Computed properties of Ba2GaO3Cl (P4/nmm)

This crystal was derived from Ba2InO3Cl (P4/nmm) by replacing In by Ga.

The geometry is from r2SCAN (our DFT code, 500 eV cutoff) under symmetry constraints. Single-point runs followed with the hybrid HSE06 (VASP). Values from PBEsol (our DFT code) and the machine-learned potential MACE-MPA-0 follow a separate relaxation.

Computing times, on virtual CPUs of a shared AMD EPYC server
Method | k-points | One run
r2SCAN (our DFT code) | 6×6×2 | 45 s on 1 CPU
PBEsol (our DFT code) | 6×6×2 | 32 s on 1 CPU
r2SCAN+D3(BJ) (our DFT code) | 6×6×2 | 67 s on 1 CPU
HSE06 (VASP) | 4×4×1 | not given
sX-LDA (VASP) | 4×4×1 | not given
HSE06+BSE (VASP) | 6×6×2 | not given
MACE-MPA-0 | n/a | under 1 s on 1 CPU
One run is the wall time to compute the 14-atom cell from scratch, at fixed geometry with those k-points, plus any analysis of its bands, orbitals and charges, which differs between methods. The time of a method with +BSE in its name includes its semilocal bands and screening, but not the run whose gap it borrows.

Property | r2SCAN | HSE06 | PBEsol | MACE-MPA-0
Band gap (eV) | 2.36 | 3.39 | 1.87 | n/a
Formation energy (eV/atom) | −2.660 | n/a | −2.488 | −2.501
Volume per atom (Å³) | 17.75 | n/a | 17.27 | 18.55
Mean static permittivity | 16.7 | n/a | 17.0 | n/a
Bulk modulus (GPa) | n/a | n/a | 70 | 63
Harmonic-mean electron mass (m_e) | 0.389 | n/a | 0.362 | n/a
Harmonic-mean hole mass (m_e) | 1.68 | n/a | 1.71 | n/a
Mean electronic permittivity | 3.89 | n/a | 4.32 | n/a
Shear modulus (GPa) | n/a | n/a | 37 | 35
Debye temperature from elasticity (K) | n/a | n/a | 322 | 318
Highest TO phonon at Γ (cm⁻¹) | 604 | n/a | 590 | 563

In r2SCAN the gap is indirect; the valence edge is mainly O p. Excitons were added by the Bethe-Salpeter equation (HSE06+BSE, in VASP), on r2SCAN bands moved rigidly to the gap of HSE06. In tests, such excitons' binding energies lay 10 to 90% above those of published calculations. The ions are held still. In a polar crystal their screening weakens the real binding, at times severalfold if it is well under 1 eV. The equation's k-mesh and limited bands can put its refractive index 5% off, or 10% near the absorption edge. HSE06's gap is often 1 to 3 eV too narrow in a wide-gap crystal, and about 1 eV in a thin film, which puts the excitons too low by as much, and an index up to 15% too high. In HSE06+BSE, the lowest direct exciton's binding energy is 0.60 eV and the mean refractive index at 589 nm is 2.07. The binding energy counts from the smallest direct gap, and that exciton is dark or weak.

At 0 K, r2SCAN finds no imaginary vibration at the zone centre, though MACE-MPA-0 finds it unstable, with imaginary vibration in a supercell of 56 atoms (down to 189i cm⁻¹).

The crystal is tetragonal, P4/nmm (No. 129, origin choice 1), with a = 4.021 Å, c = 15.373 Å. Its sites are O 2c (0, 1/2, 0.0814), 4f (0, 0, 0.2266); Cl 2c (0, 1/2, 0.4260); Ga 2c (0, 1/2, 0.2029); Ba 2c (1/2, 0, 0.0945), 2c (1/2, 0, 0.3446).